Relaxed structures: Co5Pd

A uniaxial stress strained Co5Pd along [1-100]. Positive strain is tensile. The atoms and the rest of the lattice relaxed, so that the only stress is the imposed one.

Co5Pd (P-3m1), -0.8% uniaxial strain along [1-100], spin-polarized, relaxed in PBEsol:
{"group": "C2/m", "cell": {"a": 4.345, "b": 2.537, "c": 24.345, "beta": 90.0}, "sites": [["Co", "4i", 0.167, 0.5, 0.3604], ["Co", "4i", 0.1678, 0.5, 0.0401], ["Co", "4i", 0.1679, 0.5, 0.2004], ["Co", "4i", 0.1683, 0.5, 0.8794], ["Co", "4i", 0.1689, 0.5, 0.7184], ["Pd", "4i", 0.1682, 0.5, 0.5503]]}

Co5Pd (P-3m1), -1.6% uniaxial strain along [1-100], spin-polarized, relaxed in PBEsol:
{"group": "C2/m", "cell": {"a": 4.31, "b": 2.547, "c": 24.378, "beta": 90.0}, "sites": [["Co", "4i", 0.1672, 0.5, 0.3603], ["Co", "4i", 0.169, 0.5, 0.0401], ["Co", "4i", 0.1692, 0.5, 0.2004], ["Co", "4i", 0.1701, 0.5, 0.8794], ["Co", "4i", 0.1712, 0.5, 0.7185], ["Pd", "4i", 0.1698, 0.5, 0.5503]]}

Co5Pd (P-3m1), -2.4% uniaxial strain along [1-100], spin-polarized, relaxed in PBEsol:
{"group": "C2/m", "cell": {"a": 4.275, "b": 2.557, "c": 24.407, "beta": 90.0}, "sites": [["Co", "4i", 0.1674, 0.5, 0.6397], ["Co", "4i", 0.1704, 0.5, 0.9599], ["Co", "4i", 0.1704, 0.5, 0.7996], ["Co", "4i", 0.1719, 0.5, 0.1205], ["Co", "4i", 0.1736, 0.5, 0.2815], ["Pd", "4i", 0.1717, 0.5, 0.4497]]}

Co5Pd (P-3m1), -2.4% uniaxial strain along [1-100], other dimensions held, spin-polarized, relaxed in PBEsol:
{"group": "C2/m", "cell": {"a": 4.275, "b": 2.529, "c": 24.31, "beta": 90.0}, "sites": [["Co", "4i", 0.1675, 0.5, 0.3604], ["Co", "4i", 0.1693, 0.5, 0.0401], ["Co", "4i", 0.1695, 0.5, 0.2004], ["Co", "4i", 0.1702, 0.5, 0.8795], ["Co", "4i", 0.1711, 0.5, 0.7185], ["Pd", "4i", 0.1699, 0.5, 0.5502]]}
